Relaxed structures: VCoSi

One point defect at a time was put into VCoSi: Si-on-Co antisite (next to 2 Si and 6 V); V interstitial; H interstitial. The perfect cell has 24 atoms. Its lattice was held, and the atoms relaxed.

VCoSi (R-3m), relaxed in r2SCAN+rVV10:
{"group": "R-3m", "cell": {"a": 3.739, "c": 19.655}, "sites": [["Co", "3a", 0, 0, 0], ["Co", "3b", 0, 0, 0.5], ["Si", "6c", 0, 0, 0.3756], ["V", "6c", 0, 0, 0.1199]]}

A neutral Si-on-Co antisite (next to 2 Si and 6 V) in VCoSi (R-3m), 24-atom cell, relaxed in r2SCAN:
{"group": "R-3m", "cell": {"a": 7.494, "c": 19.688}, "sites": [["Co", "3a", 0, 0, 0], ["Co", "9d", 0, 0.5, 0.5], ["Co", "9e", 0, 0.5, 0], ["Si", "3b", 0, 0, 0.5], ["Si", "6c", 0, 0, 0.3708], ["Si", "18h", 0, 0.5, 0.6236], ["V", "6c", 0, 0, 0.1212], ["V", "18h", 0.002, 0.501, 0.1204]]}

A neutral Si-on-Co antisite (next to 2 Si and 6 V) in VCoSi (R-3m), 24-atom cell, relaxed in PBEsol:
{"group": "R-3m", "cell": {"a": 7.464, "c": 19.653}, "sites": [["Co", "3b", 0, 0, 0.5], ["Co", "9d", 0, 0.5, 0.5], ["Co", "9e", 0, 0.5, 0], ["Si", "3a", 0, 0, 0], ["Si", "6c", 0, 0, 0.1285], ["Si", "18h", 0.0001, 0.5001, 0.1232], ["V", "6c", 0, 0, 0.3786], ["V", "18h", 0.0015, 0.5007, 0.6204]]}

A neutral Si-on-Co antisite (next to 2 Si and 6 V) in VCoSi (R-3m), 24-atom cell, relaxed in r2SCAN+rVV10:
{"group": "R-3m", "cell": {"a": 7.478, "c": 19.655}, "sites": [["Co", "3b", 0, 0, 0.5], ["Co", "9d", 0, 0.5, 0.5], ["Co", "9e", 0, 0.5, 0], ["Si", "3a", 0, 0, 0], ["Si", "6c", 0, 0, 0.1291], ["Si", "18h", 0, 0.5, 0.1236], ["V", "6c", 0, 0, 0.3788], ["V", "18h", 0.0019, 0.501, 0.6204]]}

A neutral V interstitial in VCoSi (R-3m), 24-atom cell, relaxed in r2SCAN:
{"group": "R3m", "cell": {"a": 7.494, "c": 19.688}, "sites": [["Co", "3a", 0, 0, 0.5046], ["Co", "3a", 0, 0, 0.9989], ["Co", "9b", 0.1673, 0.3347, 0.333], ["Co", "9b", 0.1708, 0.3415, 0.8335], ["Si", "3a", 0, 0, 0.3703], ["Si", "3a", 0, 0, 0.6221], ["Si", "9b", 0.0006, 0.5003, 0.6234], ["Si", "9b", 0.1734, 0.3469, 0.7088], ["V", "3a", 0, 0, 0.1211], ["V", "3a", 0, 0, 0.754], ["V", "3a", 0, 0, 0.8771], ["V", "9b", 0.0033, 0.5017, 0.8801], ["V", "9b", 0.0206, 0.5103, 0.1211]]}

A neutral V interstitial in VCoSi (R-3m), 24-atom cell, relaxed in PBEsol:
{"group": "R3m", "cell": {"a": 7.464, "c": 19.653}, "sites": [["Co", "3a", 0, 0, 0.0016], ["Co", "3a", 0, 0, 0.4956], ["Co", "9b", 0.0018, 0.5009, 0.0003], ["Co", "9b", 0.0079, 0.504, 0.4998], ["Si", "3a", 0, 0, 0.3782], ["Si", "3a", 0, 0, 0.6286], ["Si", "9b", 0.0002, 0.5001, 0.3771], ["Si", "9b", 0.0145, 0.5072, 0.6243], ["V", "3a", 0, 0, 0.1227], ["V", "3a", 0, 0, 0.246], ["V", "3a", 0, 0, 0.8787], ["V", "9b", 0.168, 0.3359, 0.4534], ["V", "9b", 0.1765, 0.3529, 0.212]]}

A neutral V interstitial in VCoSi (R-3m), 24-atom cell, relaxed in r2SCAN+rVV10:
{"group": "R3m", "cell": {"a": 7.478, "c": 19.655}, "sites": [["Co", "3a", 0, 0, 0.5046], ["Co", "3a", 0, 0, 0.9988], ["Co", "9b", 0.1674, 0.3347, 0.333], ["Co", "9b", 0.1707, 0.3415, 0.8335], ["Si", "3a", 0, 0, 0.3704], ["Si", "3a", 0, 0, 0.6221], ["Si", "9b", 0.0005, 0.5003, 0.6234], ["Si", "9b", 0.1735, 0.347, 0.7087], ["V", "3a", 0, 0, 0.1211], ["V", "3a", 0, 0, 0.754], ["V", "3a", 0, 0, 0.8772], ["V", "9b", 0.0033, 0.5016, 0.8801], ["V", "9b", 0.0206, 0.5103, 0.1212]]}

A neutral H interstitial in VCoSi (R-3m), 24-atom cell, spin-polarized, relaxed in r2SCAN:
25
Lattice="7.4942 0 0 3.7471 -6.4902 0 -3.7471 2.1634 -6.5625" pbc="T T T"
Si 3.752 -2.177 -5.774
Si 1.874 1.066 -5.784
Si -0.003 -2.187 -5.748
Si -1.881 1.067 -5.748
V 7.482 -4.35 -4.214
V 3.718 -4.293 -4.203
V 1.902 -1.148 -4.203
V 5.612 -1.103 -4.232
H 0.586 0.322 -3.958
Co 7.447 -2.192 -3.296
Co 3.805 -2.146 -3.314
Co 5.586 1.03 -3.296
Co 1.859 1.057 -3.325
V 1.876 -3.26 -2.396
V 5.612 -3.256 -2.38
V 3.747 -0.027 -2.38
V -0.074 -0.059 -2.331
Si 5.601 -5.436 -0.871
Si 9.351 -5.413 -0.838
Si 3.75 -2.178 -0.843
Si 7.496 -2.2 -0.838
Co 1.878 -3.259 -0.025
Co 5.618 -3.275 -0.013
Co 3.734 -0.012 -0.013
Co 7.481 -0.024 -0.006

A neutral H interstitial in VCoSi (R-3m), 24-atom cell, spin-polarized, relaxed in PBEsol:
25
Lattice="7.4637 0 0 3.7319 -6.4638 0 -3.7319 2.1546 -6.551" pbc="T T T"
Si 1.871 1.064 -5.764
Si -0.004 -2.176 -5.722
Si 3.73 -2.172 -5.747
Si -1.872 1.06 -5.722
V 3.706 -4.283 -4.201
V 7.454 -4.331 -4.196
V 1.89 -1.137 -4.201
V 5.584 -1.102 -4.199
H 0.56 0.307 -3.987
Co 3.736 -2.169 -3.293
Co 7.451 -2.178 -3.284
Co 1.852 1.053 -3.334
Co 5.585 1.053 -3.284
V 1.867 -3.248 -2.38
V 5.592 -3.246 -2.389
V 3.731 -0.023 -2.389
V -0.056 -0.049 -2.331
Si 5.584 -5.411 -0.882
Si 3.731 -2.171 -0.853
Si 9.317 -5.395 -0.846
Si 7.464 -2.186 -0.846
Co 5.593 -3.259 -0.02
Co 9.329 -3.249 -0.012
Co 3.72 -0.015 -0.02
Co 7.458 -0.02 -0.003

A neutral H interstitial in VCoSi (R-3m), 24-atom cell, spin-polarized, relaxed in r2SCAN+rVV10:
25
Lattice="7.4778 0 0 3.7389 -6.476 0 -3.7389 2.1587 -6.5517" pbc="T T T"
Si 3.745 -2.171 -5.764
Si 1.869 1.063 -5.77
Si -0.002 -2.181 -5.737
Si -1.876 1.064 -5.737
V 3.709 -4.281 -4.194
V 7.465 -4.341 -4.207
V 1.9 -1.148 -4.194
V 5.601 -1.1 -4.225
H 0.576 0.316 -3.961
Co 7.43 -2.185 -3.292
Co 3.799 -2.14 -3.307
Co 5.576 1.026 -3.292
Co 1.85 1.051 -3.319
V 1.87 -3.254 -2.393
V 5.601 -3.251 -2.376
V 3.739 -0.025 -2.376
V -0.073 -0.058 -2.326
Si 5.588 -5.425 -0.868
Si 9.332 -5.401 -0.837
Si 3.743 -2.173 -0.845
Si 7.481 -2.194 -0.837
Co 1.875 -3.251 -0.026
Co 5.606 -3.267 -0.013
Co 3.727 -0.012 -0.013
Co 7.465 -0.024 -0.004
